Relaxed structures: InGa3B2As6

In InGa3B2As6, one As atom in 12 (site 3 of 6) was replaced by P or Ge. All runs used one cell of 24 atoms, in which the atoms and the lattice relaxed.

InGa3B2As6 (Pm), relaxed in r2SCAN (VASP):
{"group": "Pm", "cell": {"a": 6.699, "b": 3.857, "c": 9.583, "beta": 90.07}, "sites": [["As", "1a", 0.0103, 0, 0.7783], ["As", "1a", 0.3294, 0, 0.0675], ["As", "1a", 0.6671, 0, 0.4006], ["As", "1b", 0.1672, 0.5, 0.4241], ["As", "1b", 0.4881, 0.5, 0.7858], ["As", "1b", 0.8376, 0.5, 0.0604], ["B", "1a", 0.0037, 0, 0.9939], ["B", "1b", 0.4957, 0.5, 0.0002], ["Ga", "1a", 0.3274, 0, 0.3229], ["Ga", "1b", 0.1668, 0.5, 0.6812], ["Ga", "1b", 0.8407, 0.5, 0.3159], ["In", "1a", 0.666, 0, 0.6691]]}

InGa3B2As6 (Pm), relaxed in PBEsol (VASP):
{"group": "Pm", "cell": {"a": 6.669, "b": 3.84, "c": 9.58, "beta": 90.08}, "sites": [["As", "1a", 0.0094, 0, 0.7793], ["As", "1a", 0.3294, 0, 0.0663], ["As", "1a", 0.6669, 0, 0.3999], ["As", "1b", 0.1676, 0.5, 0.4249], ["As", "1b", 0.4887, 0.5, 0.7874], ["As", "1b", 0.8373, 0.5, 0.0595], ["B", "1a", 0.0029, 0, 0.9948], ["B", "1b", 0.4967, 0.5, 0.0019], ["Ga", "1a", 0.3265, 0, 0.3217], ["Ga", "1b", 0.1671, 0.5, 0.6814], ["Ga", "1b", 0.8419, 0.5, 0.315], ["In", "1a", 0.6656, 0, 0.6678]]}

InGa3B2As6 (Pm), relaxed in GAM (VASP):
{"group": "Pm", "cell": {"a": 6.837, "b": 3.934, "c": 9.775, "beta": 90.06}, "sites": [["As", "1a", 0.1673, 0, 0.4228], ["As", "1a", 0.4888, 0, 0.7869], ["As", "1a", 0.8378, 0, 0.0588], ["As", "1b", 0.0096, 0.5, 0.781], ["As", "1b", 0.3292, 0.5, 0.0642], ["As", "1b", 0.667, 0.5, 0.4025], ["B", "1a", 0.4947, 0, 0.998], ["B", "1b", 0.0041, 0.5, 0.9935], ["Ga", "1a", 0.1668, 0, 0.6827], ["Ga", "1a", 0.8398, 0, 0.3163], ["Ga", "1b", 0.3286, 0.5, 0.3215], ["In", "1b", 0.6664, 0.5, 0.6718]]}

P substituting for As (site 3 of 6) in InGa3B2As6 (Pm), 1 in 12, relaxed in r2SCAN (VASP):
24
Lattice="0 -7.6858 0 6.6772 -3.8429 0.0043 0.0062 3.8429 9.5467" pbc="T T T"
B 3.38 -9.607 0.019
B 3.369 -5.764 0.01
As 1.081 -5.764 0.579
As 1.075 -1.921 0.576
As 4.484 -7.68 0.659
As 4.484 -3.848 0.659
Ga 1.066 -5.764 3.021
Ga 1.02 -1.921 3.031
Ga 4.515 -7.649 3.109
Ga 4.515 -3.88 3.109
As 2.227 -3.839 3.825
As 2.227 -0.004 3.825
P 5.563 -5.764 4.038
As 5.562 -1.921 4.056
Ga 5.568 -5.764 6.435
In 2.234 -3.849 6.392
In 2.234 0.006 6.392
Ga 5.568 -1.921 6.508
As 6.605 -7.676 7.421
As 6.605 -3.853 7.421
As 3.441 -5.764 7.507
As 3.421 -1.921 7.508
B 6.653 -7.678 9.488
B 6.653 -3.851 9.488

P substituting for As (site 3 of 6) in InGa3B2As6 (Pm), 1 in 12, relaxed in PBEsol (VASP):
24
Lattice="0 -7.6503 0 6.6503 -3.8252 0.0039 0.0055 3.8252 9.5379" pbc="T T T"
B 3.363 -9.563 0.034
B 3.351 -5.738 0.022
As 4.466 -7.645 0.648
As 1.078 -5.738 0.569
As 4.466 -3.831 0.648
As 1.073 -1.913 0.566
Ga 1.052 -5.738 3.01
Ga 1.012 -1.913 3.022
Ga 4.502 -7.609 3.096
Ga 4.502 -3.866 3.096
As 2.22 -3.823 3.819
As 2.22 -0.002 3.819
P 5.542 -5.738 4.038
As 5.534 -1.913 4.056
Ga 5.543 -5.738 6.424
In 2.224 -3.832 6.378
In 2.224 0.007 6.378
Ga 5.544 -1.913 6.501
As 6.581 -7.639 7.423
As 6.581 -3.837 7.423
As 3.425 -5.738 7.512
As 3.404 -1.913 7.512
B 6.629 -7.642 9.488
B 6.629 -3.833 9.488

P substituting for As (site 3 of 6) in InGa3B2As6 (Pm), 1 in 12, relaxed in GAM (VASP):
24
Lattice="0 -7.8245 0 6.8089 -3.9123 0.0032 0.0045 3.9123 9.7174" pbc="T T T"
As 4.576 -7.818 0.644
As 1.098 -5.868 0.571
As 4.576 -3.919 0.644
As 1.088 -1.956 0.569
Ga 1.093 -5.868 3.077
Ga 1.032 -1.956 3.094
Ga 4.601 -7.777 3.163
Ga 4.601 -3.96 3.163
As 2.269 -3.908 3.914
As 2.269 -0.004 3.914
P 5.671 -5.868 4.098
As 5.673 -1.956 4.116
Ga 5.675 -5.868 6.536
In 2.273 -3.918 6.535
In 2.273 0.006 6.535
Ga 5.679 -1.956 6.632
As 6.737 -7.811 7.572
As 3.506 -5.868 7.647
As 6.737 -3.926 7.572
As 3.488 -1.956 7.65
B 6.775 -7.815 9.651
B 3.468 -5.868 9.717
B 6.775 -3.922 9.651
B 3.452 -1.956 9.707

Ge substituting for As (site 3 of 6) in InGa3B2As6 (Pm), 1 in 12, relaxed in r2SCAN (VASP):
24
Lattice="0 -7.6598 0 6.6719 -3.8299 0.0072 0.0101 3.8299 9.6594" pbc="T T T"
B 3.363 -5.745 0.003
As 1.086 -5.745 0.598
As 1.096 -1.915 0.597
As 4.468 -7.667 0.661
As 4.468 -3.822 0.661
Ga 1.016 -1.915 3.041
Ga 4.512 -7.623 3.112
Ga 1.069 -5.745 3.062
Ga 4.512 -3.867 3.112
As 2.235 -3.812 3.867
As 2.235 -0.018 3.867
Ge 5.563 -5.745 4.131
As 5.55 -1.915 4.101
In 2.222 -3.838 6.437
In 2.222 0.008 6.437
Ga 5.572 -5.745 6.537
Ga 5.574 -1.915 6.572
As 6.606 -7.651 7.557
As 3.437 -5.745 7.611
As 6.606 -3.838 7.557
As 3.421 -1.915 7.604
B 6.665 -7.667 9.616
B 6.665 -3.822 9.616
B 3.363 -5.745 9.654

Ge substituting for As (site 3 of 6) in InGa3B2As6 (Pm), 1 in 12, relaxed in PBEsol (VASP):
24
Lattice="0 -7.6148 0 6.6315 -3.8074 0.0073 0.0103 3.8074 9.6639" pbc="T T T"
B 3.327 -9.518 0.007
B 3.336 -5.711 0.014
As 1.082 -5.711 0.596
As 1.09 -1.904 0.592
As 4.441 -7.622 0.651
As 4.441 -3.8 0.651
Ga 0.996 -1.904 3.033
Ga 4.493 -7.574 3.098
Ga 1.056 -5.711 3.062
Ga 4.493 -3.848 3.098
As 2.225 -3.785 3.864
As 2.225 -0.022 3.864
Ge 5.524 -5.711 4.147
As 5.509 -1.904 4.109
In 2.211 -3.816 6.427
In 2.211 0.009 6.427
Ga 5.538 -5.711 6.545
Ga 5.542 -1.904 6.574
As 6.573 -7.606 7.571
As 3.413 -5.711 7.628
As 6.573 -3.817 7.571
As 3.396 -1.904 7.62
B 6.63 -7.622 9.629
B 6.63 -3.8 9.629

Ge substituting for As (site 3 of 6) in InGa3B2As6 (Pm), 1 in 12, relaxed in GAM (VASP):
24
Lattice="0 -7.8247 0 6.815 -3.9123 0.0059 0.0083 3.9123 9.8611" pbc="T T T"
As 4.561 -7.834 0.637
As 1.109 -5.869 0.595
As 4.561 -3.903 0.637
As 1.121 -1.956 0.586
Ga 1.096 -5.869 3.132
Ga 1.061 -1.956 3.094
Ga 4.592 -7.798 3.154
Ga 4.592 -3.939 3.154
As 2.28 -3.898 3.972
As 2.28 -0.015 3.972
Ge 5.683 -5.869 4.205
As 5.667 -1.956 4.182
In 2.27 -3.92 6.608
In 2.27 0.007 6.608
Ga 5.69 -5.869 6.697
Ga 5.693 -1.956 6.739
As 6.754 -7.814 7.736
As 6.754 -3.923 7.736
As 3.505 -5.869 7.778
As 3.487 -1.956 7.774
B 6.806 -7.83 9.806
B 3.436 -5.869 9.828
B 6.806 -3.907 9.806
B 3.444 -1.956 9.839
